Relaxed structures: Ga8As3Sb5

In Ga8As3Sb5, one Sb atom in 10 (site 5 of 5) was replaced by P, Sn or Bi. All runs used one cell of 32 atoms, in which the atoms and the lattice relaxed.

Ga8As3Sb5 (P1), relaxed in r2SCAN:
32
Lattice="-0.6437 4.2191 7.2798 0.644 4.2194 -7.28 -13.8195 -2.1101 0.002" pbc="T T T"
As -12.46 2.109 -4.796
Ga -10.004 2.109 -4.641
Sb -2.112 2.109 -3.856
Ga -13.282 4.219 -3.622
Sb -5.807 4.22 -2.995
Ga -3.178 4.219 -2.751
Sb -9.398 2.109 -2.05
Ga -6.786 2.11 -1.819
As -12.82 0 -1.109
As -12.82 4.219 -1.109
Ga -10.376 0 -0.816
Ga -10.376 4.219 -0.816
Sb -2.524 0 -0.222
Sb -2.524 4.22 -0.222
Ga -13.696 2.109 0.012
Ga -13.696 6.328 0.012
Sb -6.177 2.109 0.708
Sb -6.177 6.329 0.708
Ga -3.539 2.11 0.936
Ga -3.539 6.329 0.936
As -9.748 0 1.586
As -9.748 4.219 1.586
Ga -7.283 0 1.794
Ga -7.283 4.219 1.794
As -13.104 2.109 2.484
Ga -10.648 2.109 2.639
Sb -2.756 2.109 3.424
Ga -13.926 4.219 3.658
Sb -6.451 4.219 4.285
Ga -3.822 4.218 4.529
Sb -10.042 2.109 5.23
Ga -7.429 2.11 5.461

Ga8As3Sb5 (P1), relaxed in PBEsol:
32
Lattice="-0.642 4.2072 7.2588 0.6423 4.2078 -7.2591 -13.7768 -2.1043 0.0026" pbc="T T T"
As -12.428 2.103 -4.782
Ga -9.975 2.104 -4.628
Sb -2.097 2.103 -3.844
Ga -13.231 4.207 -3.609
Sb -5.787 4.208 -2.989
Ga -3.167 4.207 -2.745
Sb -9.371 2.103 -2.045
Ga -6.765 2.104 -1.813
As -12.786 -0.001 -1.106
As -12.786 4.207 -1.106
Ga -10.346 0 -0.813
Ga -10.345 4.207 -0.813
Sb -2.515 0 -0.222
Sb -2.515 4.207 -0.222
Ga -13.651 2.103 0.012
Ga -13.651 6.311 0.012
Sb -6.156 2.103 0.709
Sb -6.156 6.311 0.709
Ga -3.528 2.104 0.935
Ga -3.528 6.311 0.935
As -9.722 0 1.584
As -9.722 4.207 1.584
Ga -7.265 0 1.788
Ga -7.265 4.207 1.788
As -13.07 2.103 2.476
Ga -10.617 2.103 2.631
Sb -2.739 2.103 3.415
Ga -13.873 4.207 3.649
Sb -6.429 4.207 4.27
Ga -3.81 4.207 4.513
Sb -10.013 2.103 5.214
Ga -7.408 2.104 5.446

Ga8As3Sb5 (P1), relaxed in HSE06:
32
Lattice="-0.6445 4.2249 7.2896 0.6448 4.2251 -7.2897 -13.8402 -2.1129 0.0018" pbc="T T T"
As -12.481 2.112 -4.801
Ga -10.017 2.112 -4.646
Sb -2.12 2.112 -3.862
Ga -13.31 4.225 -3.627
Sb -5.815 4.225 -2.998
Ga -3.184 4.224 -2.754
Sb -9.41 2.112 -2.053
Ga -6.794 2.113 -1.822
As -12.84 0 -1.112
As -12.84 4.225 -1.112
Ga -10.388 0 -0.819
Ga -10.388 4.225 -0.819
Sb -2.528 0 -0.222
Sb -2.528 4.225 -0.222
Ga -13.721 2.112 0.012
Ga -13.721 6.337 0.012
Sb -6.185 2.112 0.708
Sb -6.185 6.337 0.708
Ga -3.545 2.113 0.935
Ga -3.545 6.338 0.935
As -9.76 0 1.589
As -9.759 4.225 1.589
Ga -7.287 0 1.797
Ga -7.287 4.225 1.797
As -13.125 2.112 2.488
Ga -10.661 2.112 2.644
Sb -2.765 2.112 3.427
Ga -13.955 4.224 3.662
Sb -6.46 4.225 4.292
Ga -3.828 4.224 4.536
Sb -10.055 2.112 5.237
Ga -7.439 2.113 5.468

P substituting for Sb (site 5 of 5) in Ga8As3Sb5 (P1), 1 in 10, relaxed in r2SCAN:
32
Lattice="-0.6389 4.1877 7.2255 0.6391 4.1883 -7.2258 -13.7066 -2.0943 0.0029" pbc="T T T"
As -12.421 2.073 -4.752
Ga -9.967 2.076 -4.601
P -2.095 2.094 -3.831
Ga -13.186 4.189 -3.601
Sb -5.707 4.155 -2.993
Ga -3.066 4.049 -2.802
Sb -9.329 2.095 -2.039
Ga -6.733 2.093 -1.804
Ga -6.604 6.283 -1.796
As -12.759 -0.007 -1.134
As -12.717 4.195 -1.104
Ga -10.311 -0.013 -0.842
Ga -10.282 4.201 -0.815
Sb -2.511 -0.002 -0.224
Sb -2.505 4.189 -0.222
Ga -13.583 2.087 0.016
Ga -13.6 6.289 0.014
Sb -6.138 2.088 0.71
Sb -6.08 6.287 0.745
Ga -3.508 2.092 0.935
Ga -3.443 6.282 1.089
As -9.731 -0.004 1.568
As -9.679 4.19 1.577
Ga -7.266 -0.006 1.78
Ga -7.229 4.193 1.784
As -13.043 2.114 2.482
Ga -10.583 2.111 2.641
Sb -2.74 2.094 3.408
Ga -14.01 4.187 3.612
Sb -6.336 4.221 4.239
Ga -3.701 4.328 4.424
Sb -9.878 2.094 5.197

P substituting for Sb (site 5 of 5) in Ga8As3Sb5 (P1), 1 in 10, relaxed in PBEsol:
32
Lattice="-0.637 4.176 7.2048 0.6374 4.1771 -7.2054 -13.6687 -2.0889 0.0029" pbc="T T T"
As -12.393 2.066 -4.739
Ga -9.943 2.07 -4.588
P -2.083 2.089 -3.819
Ga -13.142 4.177 -3.59
Sb -5.688 4.142 -2.991
Ga -3.055 4.034 -2.798
Sb -9.305 2.09 -2.034
Ga -6.715 2.088 -1.797
Ga -6.574 6.266 -1.79
As -12.728 -0.008 -1.134
As -12.686 4.184 -1.102
Ga -10.284 -0.015 -0.843
Ga -10.255 4.192 -0.814
Sb -2.508 -0.004 -0.225
Sb -2.499 4.178 -0.223
Ga -13.542 2.081 0.015
Ga -13.563 6.271 0.012
Sb -6.118 2.081 0.713
Sb -6.059 6.271 0.749
Ga -3.497 2.086 0.936
Ga -3.431 6.265 1.091
As -9.714 -0.004 1.564
As -9.656 4.178 1.574
Ga -7.257 -0.006 1.772
Ga -7.214 4.181 1.776
As -13.012 2.109 2.476
Ga -10.556 2.106 2.636
Sb -2.728 2.088 3.403
Ga -13.969 4.175 3.603
Sb -6.314 4.212 4.222
Ga -3.688 4.32 4.407
Sb -9.84 2.087 5.182

P substituting for Sb (site 5 of 5) in Ga8As3Sb5 (P1), 1 in 10, relaxed in HSE06:
32
Lattice="-0.6397 4.1939 7.235 0.6398 4.1944 -7.2354 -13.7284 -2.0973 0.0024" pbc="T T T"
As -12.442 2.076 -4.758
Ga -9.98 2.08 -4.605
P -2.102 2.097 -3.836
Ga -13.214 4.195 -3.607
Sb -5.717 4.162 -2.996
Ga -3.073 4.056 -2.805
Sb -9.342 2.098 -2.042
Ga -6.742 2.096 -1.807
Ga -6.614 6.292 -1.799
As -12.779 -0.007 -1.136
As -12.738 4.201 -1.106
Ga -10.324 -0.013 -0.845
Ga -10.296 4.207 -0.818
Sb -2.517 -0.003 -0.224
Sb -2.51 4.195 -0.222
Ga -13.609 2.09 0.015
Ga -13.625 6.298 0.013
Sb -6.147 2.092 0.71
Sb -6.088 6.296 0.745
Ga -3.515 2.095 0.934
Ga -3.45 6.292 1.088
As -9.742 -0.003 1.571
As -9.692 4.197 1.58
Ga -7.271 -0.006 1.782
Ga -7.235 4.199 1.787
As -13.065 2.117 2.486
Ga -10.597 2.114 2.646
Sb -2.749 2.097 3.412
Ga -14.036 4.193 3.617
Sb -6.347 4.227 4.245
Ga -3.71 4.333 4.431
Sb -9.892 2.097 5.204

Sn substituting for Sb (site 5 of 5) in Ga8As3Sb5 (P1), 1 in 10, relaxed in r2SCAN:
32
Lattice="-0.6414 4.2049 7.2548 0.6419 4.2048 -7.2547 -13.8931 -2.1031 -0.0087" pbc="T T T"
As -12.509 2.1 -4.787
Ga -10.056 2.11 -4.638
Sn -2.089 2.103 -3.838
Ga -13.35 4.204 -3.63
Sb -5.833 4.216 -2.98
Ga -3.215 4.176 -2.763
Sb -9.446 2.1 -2.049
Ga -6.837 2.102 -1.819
As -12.873 0.001 -1.114
As -12.891 4.202 -1.115
Ga -10.438 0.004 -0.807
Ga -10.446 4.2 -0.821
Sb -2.531 -0.018 -0.231
Sb -2.53 4.221 -0.231
Ga -13.766 2.094 0.007
Ga -13.762 6.314 0.007
Sb -6.186 2.104 0.702
Sb -6.201 6.304 0.69
Ga -3.546 2.102 0.927
Ga -3.581 6.306 0.966
As -9.77 0.001 1.578
As -9.795 4.203 1.573
Ga -7.314 0 1.783
Ga -7.331 4.204 1.78
As -13.156 2.103 2.465
Ga -10.705 2.094 2.611
Sb -2.767 2.103 3.426
Ga -14.024 4.204 3.632
Sb -6.48 4.193 4.271
Ga -3.86 4.235 4.489
Sb -10.116 2.104 5.201
Ga -7.519 2.101 5.433

Sn substituting for Sb (site 5 of 5) in Ga8As3Sb5 (P1), 1 in 10, relaxed in PBEsol:
32
Lattice="-0.6398 4.1923 7.2344 0.64 4.1923 -7.2344 -13.8579 -2.0964 -0.0089" pbc="T T T"
As -12.481 2.093 -4.774
Ga -10.031 2.104 -4.626
Sn -2.072 2.097 -3.824
Ga -13.311 4.191 -3.618
Sb -5.818 4.204 -2.974
Ga -3.208 4.161 -2.759
Sb -9.424 2.095 -2.045
Ga -6.819 2.097 -1.812
As -12.845 0.002 -1.112
As -12.864 4.19 -1.113
Ga -10.413 0.005 -0.803
Ga -10.424 4.187 -0.818
Sb -2.525 -0.02 -0.233
Sb -2.525 4.212 -0.232
Ga -13.733 2.089 0.005
Ga -13.728 6.295 0.006
Sb -6.165 2.099 0.703
Sb -6.183 6.285 0.689
Ga -3.532 2.097 0.927
Ga -3.573 6.287 0.97
As -9.746 0.001 1.575
As -9.774 4.191 1.57
Ga -7.296 0.001 1.776
Ga -7.317 4.191 1.773
As -13.127 2.098 2.457
Ga -10.68 2.087 2.601
Sb -2.755 2.096 3.42
Ga -13.975 4.192 3.623
Sb -6.463 4.18 4.256
Ga -3.851 4.225 4.473
Sb -10.096 2.098 5.185
Ga -7.503 2.096 5.418

Sn substituting for Sb (site 5 of 5) in Ga8As3Sb5 (P1), 1 in 10, relaxed in HSE06:
32
Lattice="-0.6423 4.2109 7.265 0.6428 4.2108 -7.2649 -13.9277 -2.1062 -0.01" pbc="T T T"
As -12.539 2.103 -4.794
Ga -10.079 2.113 -4.643
Sn -2.089 2.107 -3.843
Ga -13.386 4.21 -3.635
Sb -5.851 4.221 -2.984
Ga -3.232 4.186 -2.767
Sb -9.469 2.104 -2.053
Ga -6.855 2.105 -1.821
As -12.904 0.001 -1.116
As -12.923 4.208 -1.119
Ga -10.461 0.004 -0.811
Ga -10.471 4.206 -0.825
Sb -2.534 -0.017 -0.231
Sb -2.534 4.226 -0.231
Ga -13.801 2.097 0.005
Ga -13.796 6.323 0.006
Sb -6.201 2.107 0.702
Sb -6.218 6.313 0.69
Ga -3.557 2.105 0.927
Ga -3.596 6.315 0.963
As -9.793 0.001 1.579
As -9.818 4.209 1.575
Ga -7.328 0.001 1.785
Ga -7.347 4.209 1.782
As -13.188 2.105 2.468
Ga -10.73 2.097 2.616
Sb -2.773 2.107 3.429
Ga -14.055 4.21 3.637
Sb -6.5 4.199 4.277
Ga -3.878 4.239 4.496
Sb -10.14 2.106 5.208
Ga -7.538 2.104 5.44

Bi substituting for Sb (site 5 of 5) in Ga8As3Sb5 (P1), 1 in 10, relaxed in r2SCAN:
32
Lattice="-0.6449 4.228 7.295 0.6453 4.2284 -7.2951 -13.8531 -2.1146 0.0015" pbc="T T T"
As -12.474 2.12 -4.809
Ga -10.016 2.119 -4.653
Bi -2.109 2.113 -3.86
Ga -13.312 4.227 -3.627
Sb -5.837 4.236 -2.996
Ga -3.211 4.265 -2.739
Sb -9.419 2.113 -2.054
Ga -6.803 2.114 -1.822
As -12.84 0.001 -1.101
As -12.851 4.226 -1.111
Ga -10.395 0.003 -0.809
Ga -10.403 4.225 -0.818
Sb -2.529 -0.001 -0.222
Sb -2.53 4.229 -0.222
Ga -13.73 2.116 0.011
Ga -13.726 6.339 0.011
Sb -6.189 2.115 0.707
Sb -6.206 6.341 0.698
Ga -3.549 2.115 0.934
Ga -3.569 6.342 0.898
As -9.753 0 1.591
As -9.769 4.227 1.588
Ga -7.288 0.001 1.798
Ga -7.3 4.226 1.796
As -13.123 2.107 2.484
Ga -10.667 2.108 2.637
Sb -2.762 2.113 3.427
Ga -13.898 4.228 3.671
Sb -6.485 4.22 4.297
Ga -3.858 4.191 4.556
Sb -10.089 2.114 5.238
Ga -7.481 2.114 5.469

Bi substituting for Sb (site 5 of 5) in Ga8As3Sb5 (P1), 1 in 10, relaxed in PBEsol:
32
Lattice="-0.6431 4.2165 7.2742 0.6436 4.2173 -7.2746 -13.8118 -2.1092 0.0019" pbc="T T T"
As -12.442 2.115 -4.796
Ga -9.986 2.114 -4.641
Bi -2.091 2.108 -3.847
Ga -13.262 4.216 -3.615
Sb -5.819 4.225 -2.989
Ga -3.203 4.255 -2.733
Sb -9.394 2.107 -2.049
Ga -6.783 2.109 -1.816
As -12.807 0.001 -1.098
As -12.818 4.214 -1.108
Ga -10.365 0.003 -0.805
Ga -10.373 4.213 -0.815
Sb -2.521 -0.001 -0.222
Sb -2.521 4.217 -0.222
Ga -13.687 2.111 0.01
Ga -13.682 6.322 0.01
Sb -6.168 2.11 0.708
Sb -6.186 6.323 0.698
Ga -3.538 2.109 0.933
Ga -3.559 6.325 0.898
As -9.727 0 1.589
As -9.744 4.215 1.585
Ga -7.27 0.001 1.791
Ga -7.283 4.215 1.789
As -13.09 2.1 2.476
Ga -10.636 2.102 2.628
Sb -2.745 2.108 3.418
Ga -13.841 4.216 3.663
Sb -6.465 4.208 4.282
Ga -3.848 4.179 4.541
Sb -10.064 2.108 5.222
Ga -7.463 2.108 5.454

Bi substituting for Sb (site 5 of 5) in Ga8As3Sb5 (P1), 1 in 10, relaxed in HSE06:
32
Lattice="-0.646 4.2337 7.3052 0.6463 4.2339 -7.3053 -13.875 -2.1174 0.0016" pbc="T T T"
As -12.496 2.123 -4.815
Ga -10.031 2.122 -4.658
Bi -2.117 2.117 -3.868
Ga -13.339 4.233 -3.633
Sb -5.845 4.241 -2.999
Ga -3.216 4.268 -2.742
Sb -9.433 2.116 -2.056
Ga -6.813 2.117 -1.825
As -12.862 0.001 -1.104
As -12.872 4.232 -1.113
Ga -10.41 0.003 -0.812
Ga -10.417 4.23 -0.82
Sb -2.533 0 -0.222
Sb -2.534 4.234 -0.222
Ga -13.754 2.119 0.011
Ga -13.75 6.348 0.011
Sb -6.197 2.118 0.708
Sb -6.214 6.349 0.699
Ga -3.554 2.117 0.935
Ga -3.573 6.35 0.899
As -9.768 0 1.594
As -9.782 4.233 1.591
Ga -7.295 0.001 1.801
Ga -7.306 4.232 1.799
As -13.146 2.11 2.488
Ga -10.683 2.112 2.643
Sb -2.77 2.117 3.432
Ga -13.929 4.233 3.676
Sb -6.494 4.226 4.304
Ga -3.864 4.199 4.562
Sb -10.102 2.117 5.246
Ga -7.49 2.117 5.477
